Relaxed structures: TiAu2

Shear strain was applied to TiAu2 between [100] and [001]. The strain is the decrease of the right angle between them, in hundredths of a radian. Only the atoms relaxed in the strained cells.

TiAu2 (I4/mmm), spin-polarized, relaxed in PBEsol (VASP):
{"group": "I4/mmm", "cell": {"a": 3.413, "c": 8.457}, "sites": [["Au", "4e", 0, 0, 0.335], ["Ti", "2a", 0, 0, 0]]}

TiAu2 (I4/mmm), spin-polarized, relaxed in r2SCAN (GPAW):
{"group": "I4/mmm", "cell": {"a": 3.441, "c": 8.634}, "sites": [["Au", "4e", 0, 0, 0.336], ["Ti", "2a", 0, 0, 0]]}

TiAu2 (I4/mmm), spin-polarized, relaxed in TM (VASP):
{"group": "I4/mmm", "cell": {"a": 3.412, "c": 8.547}, "sites": [["Au", "4e", 0, 0, 0.3351], ["Ti", "2a", 0, 0, 0]]}

TiAu2 (I4/mmm), +1.2% shear strain between [100] and [001], spin-polarized, relaxed in PBEsol (VASP):
{"group": "C2/m", "cell": {"a": 9.082, "b": 3.413, "c": 3.413, "beta": 111.39}, "sites": [["Au", "4i", 0.165, 0.5, 0.6663], ["Ti", "2a", 0, 0, 0]]}

TiAu2 (I4/mmm), +1.2% shear strain between [100] and [001], spin-polarized, relaxed in r2SCAN (GPAW):
{"group": "C2/m", "cell": {"a": 9.257, "b": 3.44, "c": 3.44, "beta": 111.13}, "sites": [["Au", "4i", 0.164, 0.5, 0.6652], ["Ti", "2a", 0, 0, 0]]}

TiAu2 (I4/mmm), +1.2% shear strain between [100] and [001], spin-polarized, relaxed in TM (VASP):
{"group": "C2/m", "cell": {"a": 9.164, "b": 3.412, "c": 3.412, "beta": 111.17}, "sites": [["Au", "4i", 0.1649, 0.5, 0.6659], ["Ti", "2a", 0, 0, 0]]}

TiAu2 (I4/mmm), +2.4% shear strain between [100] and [001], spin-polarized, relaxed in PBEsol (VASP):
{"group": "C2/m", "cell": {"a": 9.045, "b": 3.413, "c": 3.414, "beta": 110.79}, "sites": [["Au", "4i", 0.165, 0.5, 0.6676], ["Ti", "2a", 0, 0, 0]]}

TiAu2 (I4/mmm), +2.4% shear strain between [100] and [001], spin-polarized, relaxed in r2SCAN (GPAW):
{"group": "C2/m", "cell": {"a": 9.219, "b": 3.44, "c": 3.441, "beta": 110.53}, "sites": [["Au", "4i", 0.164, 0.5, 0.6663], ["Ti", "2a", 0, 0, 0]]}

TiAu2 (I4/mmm), +2.4% shear strain between [100] and [001], spin-polarized, relaxed in TM (VASP):
{"group": "C2/m", "cell": {"a": 9.127, "b": 3.412, "c": 3.412, "beta": 110.57}, "sites": [["Au", "4i", 0.1649, 0.5, 0.667], ["Ti", "2a", 0, 0, 0]]}

TiAu2 (I4/mmm), +3.6% shear strain between [100] and [001], spin-polarized, relaxed in PBEsol (VASP):
{"group": "C2/m", "cell": {"a": 9.007, "b": 3.413, "c": 3.414, "beta": 110.2}, "sites": [["Au", "4i", 0.165, 0.5, 0.6689], ["Ti", "2a", 0, 0, 0]]}

TiAu2 (I4/mmm), +3.6% shear strain between [100] and [001], spin-polarized, relaxed in r2SCAN (GPAW):
{"group": "C2/m", "cell": {"a": 9.181, "b": 3.44, "c": 3.441, "beta": 109.93}, "sites": [["Au", "4i", 0.164, 0.5, 0.6674], ["Ti", "2a", 0, 0, 0]]}

TiAu2 (I4/mmm), +3.6% shear strain between [100] and [001], spin-polarized, relaxed in TM (VASP):
{"group": "C2/m", "cell": {"a": 9.089, "b": 3.412, "c": 3.412, "beta": 109.97}, "sites": [["Au", "4i", 0.1649, 0.5, 0.668], ["Ti", "2a", 0, 0, 0]]}
